Crystal record: LaLu5IrTe2 (Amm2)

LaLu5IrTe2 was derived from La6IrTe2 (P-62m) by replacing 83.3% of the La by Lu in an ordered pattern.

Method
We optimised the atoms and lattice with plane-wave PBEsol, keeping the symmetry. For comparison we relaxed it with the machine-learned potential MACE-MPA-0 and r2SCAN.

Computing times, on virtual CPUs of a shared AMD EPYC server
Method | k-points | One run
PBEsol | 4×4×7 | 66 s on 1 CPU
r2SCAN | 4×4×7 | 63 s on 1 CPU
MACE-MPA-0 | n/a | under 1 s on 1 CPU
One run is the wall time to compute the 9-atom cell from scratch, at fixed geometry with those k-points, plus any analysis of its bands, orbitals and charges, which differs between methods.

The density of states is a broadened average over interpolated bands, and can be 20% or more from the value at the Fermi level itself.

Properties
Property | Method and value
Formation energy (eV/atom) | PBEsol gives −0.780, MACE-MPA-0 gives −0.820, r2SCAN gives −0.858
Volume per atom (Å³) | PBEsol gives 25.12, MACE-MPA-0 gives 26.61, r2SCAN gives 26.18
Bulk modulus (GPa) | PBEsol gives 65, MACE-MPA-0 gives 66, r2SCAN gives 60
Density of states within 0.4 eV of E_F (states/eV per atom) | PBEsol gives 0.79, r2SCAN gives 0.75

It has no band gap in PBEsol.

Stability
At 0 K, PBEsol finds no imaginary vibration at the zone centre.

Structure
The crystal is orthorhombic (Amm2). Its primitive cell in JSON:
{"lattice_angstrom": [[8.3548, -0.201, 0.0], [-4.3515, 7.1349, 0.0], [0.0, 0.0, 3.8498]], "species": ["Te", "Te", "Lu", "Lu", "Lu", "Lu", "Lu", "La", "Ir"], "fractional": [[0.3319, 0.6788, 0.5], [0.6788, 0.3319, 0.5], [0.4008, 0.0039, 0.0], [0.6126, 0.6126, 0.0], [0.0039, 0.4008, 0.0], [0.7572, 0.0045, 0.5], [0.0045, 0.7572, 0.5], [0.2485, 0.2485, 0.5], [0.9617, 0.9617, 0.0]]}